Relaxed structures: CdS

Films of CdS with (110) faces were cut to different thicknesses. Each has the bulk's composition, and bare surfaces. The in-plane lattice was held at the bulk's, and all atoms relaxed.

The (110) surface of CdS (F-43m), 10.4 Å film, relaxed in PBEsol (VASP):
10
Lattice="5.8328 0 0 0 4.1244 0 0 0 21.3038" pbc="T T F"
S 4.389 0 6.367
Cd 3.217 2.062 6.98
Cd 5.707 0 8.503
S 1.346 2.062 8.603
S 4.31 0 10.652
Cd 2.828 2.062 10.652
S 1.346 2.062 12.701
Cd 5.707 0 12.801
Cd 3.217 2.062 14.324
S 4.389 0 14.937

The (110) surface of CdS (F-43m), 12.5 Å film, relaxed in PBEsol (VASP):
12
Lattice="5.8328 0 0 0 4.1244 0 0 0 23.3797" pbc="T T F"
S 4.386 0 6.359
Cd 3.232 2.062 7.017
Cd 5.745 0 8.462
S 1.369 2.062 8.651
S 4.305 0 10.593
Cd 2.837 2.062 10.737
Cd 5.754 0 12.643
S 1.388 2.062 12.787
S 4.285 0 14.728
Cd 2.828 2.062 14.918
Cd 0.315 0 16.363
S 1.469 2.062 17.021
